TlGaAl3As5 (Imm2)

This crystal was built from InGaAl3P5 (Imm2; itself made from AlP by substitution) by replacing P by As, then replacing In by Tl.

How was it computed?
Structure relaxed by r2SCAN in our DFT code. Also run on that structure: the hybrid HSE06 (VASP). Relaxed separately: PBEsol (our DFT code).

Computing times, on virtual CPUs of a shared AMD EPYC server
Method | k-points | One run
r2SCAN (our DFT code) | 6×6×6 | 89 s on 1 CPU
PBEsol (our DFT code) | 6×6×6 | 51 s on 1 CPU
r2SCAN+rVV10 (our DFT code) | 6×6×6 | 60 s on 1 CPU
B1WC (VASP) | 3×3×3 | not given
HSE06 (VASP) | 3×3×3 | not given
One run is the wall time to compute the 10-atom cell from scratch, at fixed geometry with those k-points, plus any analysis of its bands, orbitals and charges, which differs between methods.

Spin-orbit coupling is left out of the properties listed below, though the crystal holds Tl.

Where are the atoms?
data_TlGaAl3As5
_symmetry_space_group_name_H-M 'Imm2'
_symmetry_Int_Tables_number 44
_cell_length_a 4.086
_cell_length_b 4.087
_cell_length_c 28.997
_cell_angle_alpha 90
_cell_angle_beta 90
_cell_angle_gamma 90
loop_
_atom_site_label
_atom_site_fract_x
_atom_site_fract_y
_atom_site_fract_z
Al1 0 0 0.9943
Al2 0 0 0.802
Al3 0 0 0.2057
As1 0 0.5 0.4463
As2 0.5 0 0.3498
As3 0 0.5 0.2539
As4 0.5 0 0.1587
As5 0 0.5 0.0412
Ga1 0 0 0.3981
Tl1 0 0 0.6

What does the calculation predict?
Property | r2SCAN | HSE06 | PBEsol
Band gap (eV) | 0.94 | 1.31 | 0.49
Formation energy (eV/atom) | −0.437 | n/a | −0.274
Volume per atom (Å³) | 24.21 | n/a | 24.11
Bulk modulus (GPa) | n/a | n/a | 66
Harmonic-mean electron mass (m_e) | 0.079 | n/a | 0.046
Harmonic-mean hole mass (m_e) | 0.17 | n/a | 0.11

In r2SCAN the gap is direct; the valence edge is mainly As p.

What is known of its stability?
At 0 K, r2SCAN finds no imaginary vibration at the zone centre.